Relaxed structures: Mg2PtPd3

Biaxial strain was applied to Mg2PtPd3 in the (001) plane. Positive strain is tensile. Indices refer to the conventional cell of the ordered crystal (Cmmm). On the tetragonal axes of the simpler crystal in which Mg and Pt aren't told apart, (001) is of the type {001}. The atoms and the rest of the lattice relaxed, so that the only stress is the imposed one.

Mg2PtPd3 (Cmmm), relaxed in PBEsol:
{"group": "Cmmm", "cell": {"a": 3.992, "b": 12.101, "c": 3.772}, "sites": [["Mg", "4i", 0, 0.3433, 0], ["Pd", "2c", 0, 0.5, 0.5], ["Pd", "4j", 0, 0.1686, 0.5], ["Pt", "2a", 0, 0, 0]]}

Mg2PtPd3 (Cmmm), relaxed in r2SCAN+SOC:
{"group": "Cmmm", "cell": {"a": 4.017, "b": 12.23, "c": 3.765}, "sites": [["Mg", "4i", 0, 0.3436, 0], ["Pd", "2c", 0, 0.5, 0.5], ["Pd", "4j", 0, 0.1692, 0.5], ["Pt", "2a", 0, 0, 0]]}

Mg2PtPd3 (Cmmm), relaxed in HSE06:
{"group": "Cmmm", "cell": {"a": 4.07, "b": 12.337, "c": 3.7}, "sites": [["Mg", "4i", 0, 0.3449, 0], ["Pd", "2c", 0, 0.5, 0.5], ["Pd", "4j", 0, 0.1701, 0.5], ["Pt", "2a", 0, 0, 0]]}

Mg2PtPd3 (Cmmm), relaxed in HSE12s:
{"group": "Cmmm", "cell": {"a": 4.076, "b": 12.39, "c": 3.67}, "sites": [["Mg", "4i", 0, 0.3452, 0], ["Pd", "2c", 0, 0.5, 0.5], ["Pd", "4j", 0, 0.1706, 0.5], ["Pt", "2a", 0, 0, 0]]}

Mg2PtPd3 (Cmmm), +0.75% biaxial strain in the (001) plane, relaxed in r2SCAN:
{"group": "Cmmm", "cell": {"a": 4.046, "b": 12.306, "c": 3.731}, "sites": [["Mg", "4i", 0, 0.3438, 0], ["Pd", "2c", 0, 0.5, 0.5], ["Pd", "4j", 0, 0.1696, 0.5], ["Pt", "2a", 0, 0, 0]]}

Mg2PtPd3 (Cmmm), +0.75% biaxial strain in the (001) plane, relaxed in PBEsol:
{"group": "Cmmm", "cell": {"a": 4.022, "b": 12.192, "c": 3.729}, "sites": [["Mg", "4i", 0, 0.3432, 0], ["Pd", "2c", 0, 0.5, 0.5], ["Pd", "4j", 0, 0.1688, 0.5], ["Pt", "2a", 0, 0, 0]]}

Mg2PtPd3 (Cmmm), +0.75% biaxial strain in the (001) plane, relaxed in r2SCAN+SOC:
{"group": "Cmmm", "cell": {"a": 4.047, "b": 12.322, "c": 3.722}, "sites": [["Mg", "4i", 0, 0.3435, 0], ["Pd", "2c", 0, 0.5, 0.5], ["Pd", "4j", 0, 0.1694, 0.5], ["Pt", "2a", 0, 0, 0]]}

Mg2PtPd3 (Cmmm), +0.75% biaxial strain in the (001) plane, relaxed in HSE06:
{"group": "Cmmm", "cell": {"a": 4.101, "b": 12.429, "c": 3.654}, "sites": [["Mg", "4i", 0, 0.3447, 0], ["Pd", "2c", 0, 0.5, 0.5], ["Pd", "4j", 0, 0.1703, 0.5], ["Pt", "2a", 0, 0, 0]]}

Mg2PtPd3 (Cmmm), +0.75% biaxial strain in the (001) plane, relaxed in HSE12s:
{"group": "Cmmm", "cell": {"a": 4.106, "b": 12.483, "c": 3.623}, "sites": [["Mg", "4i", 0, 0.3451, 0], ["Pd", "2c", 0, 0.5, 0.5], ["Pd", "4j", 0, 0.1709, 0.5], ["Pt", "2a", 0, 0, 0]]}

Mg2PtPd3 (Cmmm), +1.5% biaxial strain in the (001) plane, relaxed in r2SCAN:
{"group": "Cmmm", "cell": {"a": 4.076, "b": 12.398, "c": 3.687}, "sites": [["Mg", "4i", 0, 0.3436, 0], ["Pd", "2c", 0, 0.5, 0.5], ["Pd", "4j", 0, 0.1698, 0.5], ["Pt", "2a", 0, 0, 0]]}

Mg2PtPd3 (Cmmm), +1.5% biaxial strain in the (001) plane, relaxed in PBEsol:
{"group": "Cmmm", "cell": {"a": 4.052, "b": 12.283, "c": 3.686}, "sites": [["Mg", "4i", 0, 0.343, 0], ["Pd", "2c", 0, 0.5, 0.5], ["Pd", "4j", 0, 0.169, 0.5], ["Pt", "2a", 0, 0, 0]]}

Mg2PtPd3 (Cmmm), +1.5% biaxial strain in the (001) plane, relaxed in r2SCAN+SOC:
{"group": "Cmmm", "cell": {"a": 4.077, "b": 12.413, "c": 3.679}, "sites": [["Mg", "4i", 0, 0.3434, 0], ["Pd", "2c", 0, 0.5, 0.5], ["Pd", "4j", 0, 0.1695, 0.5], ["Pt", "2a", 0, 0, 0]]}

Mg2PtPd3 (Cmmm), +1.5% biaxial strain in the (001) plane, relaxed in HSE06:
{"group": "Cmmm", "cell": {"a": 4.131, "b": 12.522, "c": 3.607}, "sites": [["Mg", "4i", 0, 0.3446, 0], ["Pd", "2c", 0, 0.5, 0.5], ["Pd", "4j", 0, 0.1706, 0.5], ["Pt", "2a", 0, 0, 0]]}

Mg2PtPd3 (Cmmm), +1.5% biaxial strain in the (001) plane, relaxed in HSE12s:
{"group": "Cmmm", "cell": {"a": 4.137, "b": 12.576, "c": 3.578}, "sites": [["Mg", "4i", 0, 0.345, 0], ["Pd", "2c", 0, 0.5, 0.5], ["Pd", "4j", 0, 0.1711, 0.5], ["Pt", "2a", 0, 0, 0]]}

Mg2PtPd3 (Cmmm), +2.25% biaxial strain in the (001) plane, relaxed in r2SCAN:
{"group": "Cmmm", "cell": {"a": 4.106, "b": 12.489, "c": 3.643}, "sites": [["Mg", "4i", 0, 0.3434, 0], ["Pd", "2c", 0, 0.5, 0.5], ["Pd", "4j", 0, 0.1699, 0.5], ["Pt", "2a", 0, 0, 0]]}

Mg2PtPd3 (Cmmm), +2.25% biaxial strain in the (001) plane, relaxed in PBEsol:
{"group": "Cmmm", "cell": {"a": 4.082, "b": 12.374, "c": 3.642}, "sites": [["Mg", "4i", 0, 0.3429, 0], ["Pd", "2c", 0, 0.5, 0.5], ["Pd", "4j", 0, 0.1691, 0.5], ["Pt", "2a", 0, 0, 0]]}

Mg2PtPd3 (Cmmm), +2.25% biaxial strain in the (001) plane, relaxed in r2SCAN+SOC:
{"group": "Cmmm", "cell": {"a": 4.107, "b": 12.505, "c": 3.635}, "sites": [["Mg", "4i", 0, 0.3432, 0], ["Pd", "2c", 0, 0.5, 0.5], ["Pd", "4j", 0, 0.1697, 0.5], ["Pt", "2a", 0, 0, 0]]}

Mg2PtPd3 (Cmmm), +2.25% biaxial strain in the (001) plane, relaxed in HSE06:
{"group": "Cmmm", "cell": {"a": 4.162, "b": 12.614, "c": 3.562}, "sites": [["Mg", "4i", 0, 0.3444, 0], ["Pd", "2c", 0, 0.5, 0.5], ["Pd", "4j", 0, 0.1708, 0.5], ["Pt", "2a", 0, 0, 0]]}

Mg2PtPd3 (Cmmm), +2.25% biaxial strain in the (001) plane, relaxed in HSE12s:
{"group": "Cmmm", "cell": {"a": 4.167, "b": 12.669, "c": 3.534}, "sites": [["Mg", "4i", 0, 0.3449, 0], ["Pd", "2c", 0, 0.5, 0.5], ["Pd", "4j", 0, 0.1714, 0.5], ["Pt", "2a", 0, 0, 0]]}

Mg2PtPd3 (Cmmm), +2.25% biaxial strain in the (001) plane, other dimensions held, relaxed in r2SCAN:
{"group": "Cmmm", "cell": {"a": 4.106, "b": 12.489, "c": 3.775}, "sites": [["Mg", "4i", 0, 0.3448, 0], ["Pd", "2c", 0, 0.5, 0.5], ["Pd", "4j", 0, 0.169, 0.5], ["Pt", "2a", 0, 0, 0]]}

Mg2PtPd3 (Cmmm), +2.25% biaxial strain in the (001) plane, other dimensions held, relaxed in PBEsol:
{"group": "Cmmm", "cell": {"a": 4.082, "b": 12.374, "c": 3.772}, "sites": [["Mg", "4i", 0, 0.3442, 0], ["Pd", "2c", 0, 0.5, 0.5], ["Pd", "4j", 0, 0.1681, 0.5], ["Pt", "2a", 0, 0, 0]]}

Mg2PtPd3 (Cmmm), +2.25% biaxial strain in the (001) plane, other dimensions held, relaxed in r2SCAN+SOC:
{"group": "Cmmm", "cell": {"a": 4.107, "b": 12.505, "c": 3.765}, "sites": [["Mg", "4i", 0, 0.3445, 0], ["Pd", "2c", 0, 0.5, 0.5], ["Pd", "4j", 0, 0.1688, 0.5], ["Pt", "2a", 0, 0, 0]]}

Mg2PtPd3 (Cmmm), +2.25% biaxial strain in the (001) plane, other dimensions held, relaxed in HSE06:
{"group": "Cmmm", "cell": {"a": 4.162, "b": 12.614, "c": 3.7}, "sites": [["Mg", "4i", 0, 0.3458, 0], ["Pd", "2c", 0, 0.5, 0.5], ["Pd", "4j", 0, 0.1698, 0.5], ["Pt", "2a", 0, 0, 0]]}

Mg2PtPd3 (Cmmm), +2.25% biaxial strain in the (001) plane, other dimensions held, relaxed in HSE12s:
{"group": "Cmmm", "cell": {"a": 4.167, "b": 12.669, "c": 3.67}, "sites": [["Mg", "4i", 0, 0.3463, 0], ["Pd", "2c", 0, 0.5, 0.5], ["Pd", "4j", 0, 0.1704, 0.5], ["Pt", "2a", 0, 0, 0]]}
